LuNiP2 (Cmmm)

The starting structure is that of LuMnGe2 (Cmmm), with Mn replaced by Ni, and Ge replaced by P.

Method
VASP relaxed the atoms and the lattice in PBE, with PBE PAW potentials (P, Ni_pv, Lu_3), a 520 eV cutoff, Gaussian smearing of 0.1 eV and 5×5×4 k-points along the computed cell's own vectors. The spins are collinear and spin–orbit coupling is left out, so no moment has an orbital part. An atom's moment is the part within a sphere round it, so the atoms' moments needn't add up to the cell's.

Computing times, on virtual CPUs of a shared Intel Xeon server
Method | k-points | Work | Runs | Total CPU time
PBE (VASP) | 5×5×4 | 1 cell of 24 atoms, relaxed | 5 | 8.5 h
A total includes any relaxation, mostly from another method's geometry, and further runs for band edges, spin states, other properties or references, whose cells and meshes can differ.

A machine-learned potential finds that the relaxed structure, once disturbed, distorts and gains about 7 meV per atom or more. The PBE formation energy is against the pure elements, each relaxed by the same method, and has no fitted corrections. In a test on known compounds, such values lay typically 0.05 eV per atom from measured enthalpies, and over 0.18 in one case of ten. It doesn't show whether the crystal is stable against other compounds.

Structure
The crystal is orthorhombic (Cmmm). Its 24-atom cell in fractional coordinates:
a, b, c = 9.334, 9.334, 7.517 Å; α, β, γ = 90°, 90°, 146.25°
P 0.2054 0.7946 0.5
P 0.7946 0.2054 0.5
P 0.6414 0.3586 0.1504
P 0.6414 0.3586 0.8496
P 0.3586 0.6414 0.1504
P 0.3586 0.6414 0.8496
P 0.225 0.225 0
P 0.775 0.775 0
P 0.2495 0.2495 0.5
P 0.7505 0.7505 0.5
P 0.2066 0.7934 0
P 0.7934 0.2066 0
Ni 0.5 0 0.7811
Ni 0 0.5 0.7811
Ni 0.5 0 0.2189
Ni 0 0.5 0.2189
Ni 0.5 0.5 0.2385
Ni 0.5 0.5 0.7615
Lu 0.0956 0.9044 0.2446
Lu 0.9044 0.0956 0.7554
Lu 0.9044 0.0956 0.2446
Lu 0.0956 0.9044 0.7554
Lu 0.3564 0.6436 0.5
Lu 0.6436 0.3564 0.5

Spin moments in μB, in the same order of atoms:
PBE: 0.00 0.00 0.00 0.00 0.00 0.00 0.00 0.00 0.00 0.00 0.00 0.00 0.00 0.00 0.00 0.00 0.00 0.00 0.00 0.00 0.00 0.00 0.00 0.00

Results
Property | Method and value
Net spin moment of the 24-atom cell | PBE gives 0.00 μB
Formation energy | PBE gives −0.823 eV/atom
Volume | PBE gives 15.16 Å³ per atom

In PBE the state given has no atom with a moment of 0.1 μB or more, and no gap or one of under 0.1 eV. Its spins started with sizes of 1.5 μB on Ni. The crystal was first relaxed from a start with parallel spins, and two other patterns of signs were then tried at that geometry. Both ended with much the same moments as the first. An order that wasn't tried may lie lower. The relaxation kept the symmetry of the atoms and their starting spins. Any distortions of under 0.02 Å were then averaged out.